Relaxed structures: Co3Pd2

In Co3Pd2, the spins of the Co atoms were started parallel, alternating in sign from one plane of Co to the next, or absent. Indices refer to the conventional cell of the ordered crystal (I4/mmm). On the cubic axes of the simpler crystal in which Co and Pd aren't told apart, (100) is of the type {110} and (110) is of the type {100}. The atoms, the lattice and the sizes of the moments relaxed in each state.

Co3Pd2 (I4/mmm), spins ferromagnetic, relaxed in PBEsol (VASP):
{"group": "I4/mmm", "cell": {"a": 2.612, "c": 17.889}, "sites": [["Co", "2a", 0, 0, 0], ["Co", "4e", 0, 0, 0.2078], ["Pd", "4e", 0, 0, 0.3975]]}

Co3Pd2 (I4/mmm), spins alternating (100) planes, relaxed in PBEsol (VASP):
{"group": "I4/mmm", "cell": {"a": 2.592, "c": 17.971}, "sites": [["Co", "2a", 0, 0, 0], ["Co", "4e", 0, 0, 0.2071], ["Pd", "4e", 0, 0, 0.3969]]}

Co3Pd2 (started in I4/mmm), spins alternating (110) planes, relaxed in PBEsol (VASP):
{"group": "Fmmm", "cell": {"a": 3.658, "b": 3.718, "c": 17.78}, "sites": [["Co", "4a", 0, 0, 0], ["Co", "8i", 0, 0, 0.2086], ["Pd", "8i", 0, 0, 0.3975]]}

Co3Pd2 (I4/mmm), no spin, relaxed in PBEsol (VASP):
{"group": "I4/mmm", "cell": {"a": 2.587, "c": 17.678}, "sites": [["Co", "2a", 0, 0, 0], ["Co", "4e", 0, 0, 0.2081], ["Pd", "4e", 0, 0, 0.3973]]}
